Crystal record: VZrSSe3 (P3m1)

VZrSSe3 was built from VSnSSe3 (P3m1; itself made from SnSe2 by substitution) by replacing Sn by Zr.

Method
GPAW relaxed the cell in PBE+D3(BJ), with GPAW's PBE PAW data sets, plane waves to 550 eV, Gaussian smearing of 0.1 eV, D3(BJ) dispersion. That geometry also served for LDA (VASP).

Computing times, on virtual CPUs of a shared server
Method | k-points | One run
PBE+D3(BJ) (GPAW) | 12×12×3 | 2.7 min on 4 CPUs
LDA (VASP) | 12×12×3 | not given
One run is the wall time to compute the 6-atom cell from scratch, at fixed geometry with those k-points, plus any analysis of its bands, orbitals and charges, which differs between methods.

The density of states is a broadened average over interpolated bands, and can be 20% or more from the value at the Fermi level itself. The formation energy's elemental references include the S8 molecule. The spins were started parallel, and another order may lie lower.

Structure
data_VZrSSe3
_symmetry_space_group_name_H-M 'P3m1'
_symmetry_Int_Tables_number 156
_cell_length_a 3.534
_cell_length_b 3.534
_cell_length_c 11.603
_cell_angle_alpha 90
_cell_angle_beta 90
_cell_angle_gamma 120
loop_
_atom_site_label
_atom_site_fract_x
_atom_site_fract_y
_atom_site_fract_z
S1 0.3333 0.6667 0.3638
V1 0 0 0.0017
Se1 0.6667 0.3333 0.6392
Se2 0.3333 0.6667 0.8742
Se3 0.6667 0.3333 0.1292
Zr1 0 0 0.4919

Properties
Formation energy (eV/atom): PBE+D3(BJ) gives −1.057
Spin moment per atom (μB): PBE+D3(BJ) gives 0.17, LDA gives 0.15
Volume per atom (Å³): PBE+D3(BJ) gives 20.92
Density of states at E_F (states/eV per atom): PBE+D3(BJ) gives 0.34, LDA gives 0.43

It has no band gap in PBE+D3(BJ), and the states at the Fermi level are mainly V d.